Ta2WMo2 (I4/mmm)

This crystal was modelled from Nb2WMo2 (I4/mmm; itself made from Mo by substitution) by replacing Nb by Ta.

The geometry is from PBE (VASP, 450 eV cutoff) under symmetry constraints. Values from the machine-learned potential MACE-MPA-0 follow a separate relaxation.

Computing times, on virtual CPUs of a shared server
Method | k-points | One run
PBE (VASP) | 11×11×11 | 2.6 min on 1 CPU
r2SCAN+rVV10 (VASP) | 11×11×11 | 4.6 min on 2 CPUs
MACE-MPA-0 | n/a | under 1 s on 1 CPU
One run is the wall time to compute the 5-atom cell from scratch, at fixed geometry with those k-points, plus any analysis of its bands, orbitals and charges, which differs between methods.

The density of states is a broadened average over interpolated bands, and can be 20% or more from the value at the Fermi level itself.

The crystal is tetragonal (I4/mmm). Its primitive cell in fractional coordinates:
a, b, c = 3.214, 3.214, 8.412 Å; α, β, γ = 101.01°, 78.99°, 90°
Ta 0.696 0.304 0.608
Ta 0.304 0.696 0.392
Mo 0.9031 0.0969 0.1938
Mo 0.0969 0.9031 0.8062
W 0.5 0.5 0

Property | PBE | MACE-MPA-0
Formation energy (eV/atom) | −0.121 | −0.118
Volume per atom (Å³) | 16.73 | 16.71
Bulk modulus (GPa) | n/a | 298
Density of states at E_F (states/eV per atom) | 0.52 | n/a
Highest phonon at Γ (cm⁻¹) | 253 | 240

It has no band gap in PBE, and the states at the Fermi level are mainly Mo d and Ta d.

At 0 K, PBE finds no imaginary vibration at the zone centre.